Relaxed structures: NiAl

Films of NiAl with (10-10) faces were cut to different thicknesses. Each has the bulk's composition, and bare surfaces. Indices refer to the conventional cell of the ordered crystal (R-3m). On the cubic axes of the simpler crystal in which Al and Ni aren't told apart, (10-10) is of the type {211}. The in-plane lattice was held at the bulk's, and all atoms relaxed.

The (10-10) surface of NiAl (R-3m), 4.7 Å film, relaxed in PBEsol (VASP):
12
Lattice="2.7001 0 0 0 11.5876 0 0 0 16.8982" pbc="T T F"
Al 1.35 4.348 6.469
Al 1.35 0.674 7.028
Ni 1.35 8.763 7.094
Ni 0 2.664 7.542
Al 0 6.757 7.452
Ni 0 10.541 8.092
Ni 1.35 4.909 8.806
Ni 1.35 1.198 9.357
Al 1.35 8.693 9.446
Ni 0 6.687 9.804
Al 0 3.189 9.87
Al 0 11.102 10.429

The (10-10) surface of NiAl (R-3m), 5.5 Å film, relaxed in PBEsol (VASP):
14
Lattice="2.7001 0 0 0 11.5876 0 0 0 17.6779" pbc="T T F"
Al 1.35 3.666 6.47
Ni 1.35 9.303 6.921
Al 0 7.394 7.012
Ni 0 1.892 7.441
Ni 1.35 5.712 8.044
Al 1.35 11.545 8.01
Al 0 3.863 8.839
Ni 0 9.656 8.839
Ni 1.35 2.013 9.634
Al 1.35 7.768 9.668
Ni 0 5.833 10.237
Al 0 0.331 10.666
Ni 1.35 10.01 10.757
Al 1.35 4.059 11.208

The (10-10) surface of NiAl (R-3m), 6.2 Å film, relaxed in PBEsol (VASP):
16
Lattice="2.7001 0 0 0 11.5876 0 0 0 18.4575" pbc="T T F"
Al 1.35 3.744 6.608
Al 0 7.071 6.941
Ni 1.35 9.021 7.228
Ni 0 1.879 7.294
Al 1.35 11.449 7.542
Ni 1.35 5.527 8.22
Al 0 3.628 9.1
Ni 0 10.059 9.07
Ni 1.35 1.528 9.388
Al 1.35 7.96 9.358
Ni 0 6.06 10.237
Al 0 0.138 10.916
Ni 0 2.567 11.229
Ni 1.35 9.709 11.163
Al 1.35 4.516 11.517
Al 0 7.844 11.85

The (10-10) surface of NiAl (R-3m), 7.0 Å film, relaxed in PBEsol (VASP):
18
Lattice="2.7001 0 0 0 11.5876 0 0 0 19.2372" pbc="T T F"
Al 0 6.568 6.991
Ni 1.35 8.461 6.968
Al 1.35 10.903 7.073
Al 1.35 3.243 7.332
Ni 0 1.273 7.483
Ni 1.35 5.387 8.533
Ni 0 9.457 8.63
Al 0 0.034 9.51
Ni 1.35 1.931 9.619
Al 1.35 7.725 9.619
Al 0 3.829 9.727
Ni 0 5.993 10.607
Ni 1.35 10.064 10.704
Ni 0 2.589 11.754
Al 1.35 0.619 11.906
Al 1.35 4.547 12.164
Al 0 8.882 12.246
Ni 1.35 6.989 12.269
